Computed properties of Ce2FeAlO6 (P4/mmm)

Ce2FeAlO6 was modelled from La2FeAlO6 (P4/mmm; itself made from LaAlO3 by substitution) by replacing La by Ce.

Method
GPAW relaxed the cell in PBE, with GPAW's PBE PAW data sets, plane waves to 800 eV, Gaussian smearing of 0.1 eV. A copy was also relaxed with the machine-learned potential PET-OMat-S.

Computing times, on virtual CPUs of a shared server
Method | k-points | One run
PBE (GPAW) | 9×9×4 | 3.6 min on 8 CPUs
PET-OMat-S | n/a | under 1 s on 1 CPU
One run is the wall time to compute the 10-atom cell from scratch, at fixed geometry with those k-points, plus any analysis of its bands, orbitals and charges, which differs between methods.

A machine-learned potential finds that this structure, once disturbed, distorts and gains at least 142 meV per atom. PBE often misses the gap of magnetic compounds like this one. The spins were started parallel, and another order may lie lower.

Structure
The crystal is tetragonal (P4/mmm). Its primitive cell in JSON:
{"lattice_angstrom": [[3.7981, 0.0, 0.0], [0.0, 3.7981, 0.0], [0.0, 0.0, 7.6318]], "species": ["O", "O", "O", "O", "O", "O", "Al", "Fe", "Ce", "Ce"], "fractional": [[0.0, 0.0, 0.7456], [0.0, 0.5, 0.0], [0.5, 0.0, 0.0], [0.0, 0.0, 0.2544], [0.0, 0.5, 0.5], [0.5, 0.0, 0.5], [0.0, 0.0, 0.5], [0.0, 0.0, 0.0], [0.5, 0.5, 0.7549], [0.5, 0.5, 0.2451]]}

Stability
At 0 K, PET-OMat-S finds it unstable, with imaginary vibration in a supercell of 40 atoms (down to 245i cm⁻¹).

Properties
Property | PBE | PET-OMat-S
Formation energy (eV/atom) | −2.654 | n/a
Spin moment per atom (μB) | 0.34 | n/a
Volume per atom (Å³) | 11.01 | 11.37
Bulk modulus (GPa) | n/a | 110

It has no band gap in PBE, and the states at the Fermi level are mainly Ce f.